Relaxed structures: CoAl

In CoAl, one Co atom in 16 was replaced by Ni, Ru or Pt. All runs used one cell of 32 atoms, in which the atoms and the lattice relaxed.

Ni substituting for Co in CoAl (Pm-3m), 1 in 16, relaxed in r2SCAN:
{"group": "Fm-3m", "cell": {"a": 11.305}, "sites": [["Al", "32f", 0.1247, 0.1247, 0.1247], ["Al", "32f", 0.1257, 0.1257, 0.3743], ["Co", "4a", 0, 0, 0], ["Co", "8c", 0.25, 0.25, 0.25], ["Co", "24d", 0, 0.25, 0.25], ["Co", "24e", 0, 0, 0.2501], ["Ni", "4b", 0, 0, 0.5]]}

Ni substituting for Co in CoAl (Pm-3m), 1 in 16, relaxed in PBEsol:
{"group": "Fm-3m", "cell": {"a": 11.303}, "sites": [["Al", "32f", 0.1247, 0.1247, 0.1247], ["Al", "32f", 0.1257, 0.1257, 0.3743], ["Co", "4a", 0, 0, 0], ["Co", "8c", 0.25, 0.25, 0.25], ["Co", "24d", 0, 0.25, 0.25], ["Co", "24e", 0, 0, 0.2503], ["Ni", "4b", 0, 0, 0.5]]}

Ni substituting for Co in CoAl (Pm-3m), 1 in 16, relaxed in HSE06:
{"group": "Fm-3m", "cell": {"a": 11.253}, "sites": [["Al", "32f", 0.1247, 0.1247, 0.1247], ["Al", "32f", 0.1257, 0.1257, 0.3743], ["Co", "4a", 0, 0, 0], ["Co", "8c", 0.25, 0.25, 0.25], ["Co", "24d", 0, 0.25, 0.25], ["Co", "24e", 0, 0, 0.2498], ["Ni", "4b", 0, 0, 0.5]]}

Ru substituting for Co in CoAl (Pm-3m), 1 in 16, relaxed in r2SCAN:
{"group": "Fm-3m", "cell": {"a": 11.341}, "sites": [["Al", "32f", 0.1247, 0.1247, 0.1247], ["Al", "32f", 0.1263, 0.1263, 0.3737], ["Co", "4a", 0, 0, 0], ["Co", "8c", 0.25, 0.25, 0.25], ["Co", "24d", 0, 0.25, 0.25], ["Co", "24e", 0, 0, 0.2479], ["Ru", "4b", 0, 0, 0.5]]}

Ru substituting for Co in CoAl (Pm-3m), 1 in 16, relaxed in PBEsol:
{"group": "Fm-3m", "cell": {"a": 11.336}, "sites": [["Al", "32f", 0.1246, 0.1246, 0.1246], ["Al", "32f", 0.1264, 0.1264, 0.3736], ["Co", "4a", 0, 0, 0], ["Co", "8c", 0.25, 0.25, 0.25], ["Co", "24d", 0, 0.25, 0.25], ["Co", "24e", 0, 0, 0.2481], ["Ru", "4b", 0, 0, 0.5]]}

Ru substituting for Co in CoAl (Pm-3m), 1 in 16, relaxed in HSE06:
{"group": "Fm-3m", "cell": {"a": 11.288}, "sites": [["Al", "32f", 0.1246, 0.1246, 0.1246], ["Al", "32f", 0.1261, 0.1261, 0.3739], ["Co", "4a", 0, 0, 0], ["Co", "8c", 0.25, 0.25, 0.25], ["Co", "24d", 0, 0.25, 0.25], ["Co", "24e", 0, 0, 0.2476], ["Ru", "4b", 0, 0, 0.5]]}

Pt substituting for Co in CoAl (Pm-3m), 1 in 16, relaxed in r2SCAN:
{"group": "Fm-3m", "cell": {"a": 11.362}, "sites": [["Al", "32f", 0.1245, 0.1245, 0.1245], ["Al", "32f", 0.1287, 0.1287, 0.3713], ["Co", "4a", 0, 0, 0], ["Co", "8c", 0.25, 0.25, 0.25], ["Co", "24d", 0, 0.25, 0.25], ["Co", "24e", 0, 0, 0.2501], ["Pt", "4b", 0, 0, 0.5]]}

Pt substituting for Co in CoAl (Pm-3m), 1 in 16, relaxed in PBEsol:
{"group": "Fm-3m", "cell": {"a": 11.359}, "sites": [["Al", "32f", 0.1245, 0.1245, 0.1245], ["Al", "32f", 0.1288, 0.1288, 0.3712], ["Co", "4a", 0, 0, 0], ["Co", "8c", 0.25, 0.25, 0.25], ["Co", "24d", 0, 0.25, 0.25], ["Co", "24e", 0, 0, 0.2504], ["Pt", "4b", 0, 0, 0.5]]}

Pt substituting for Co in CoAl (Pm-3m), 1 in 16, relaxed in HSE06:
{"group": "Fm-3m", "cell": {"a": 11.31}, "sites": [["Al", "32f", 0.1244, 0.1244, 0.1244], ["Al", "32f", 0.1288, 0.1288, 0.3712], ["Co", "4a", 0, 0, 0], ["Co", "8c", 0.25, 0.25, 0.25], ["Co", "24d", 0, 0.25, 0.25], ["Co", "24e", 0, 0, 0.25], ["Pt", "4b", 0, 0, 0.5]]}
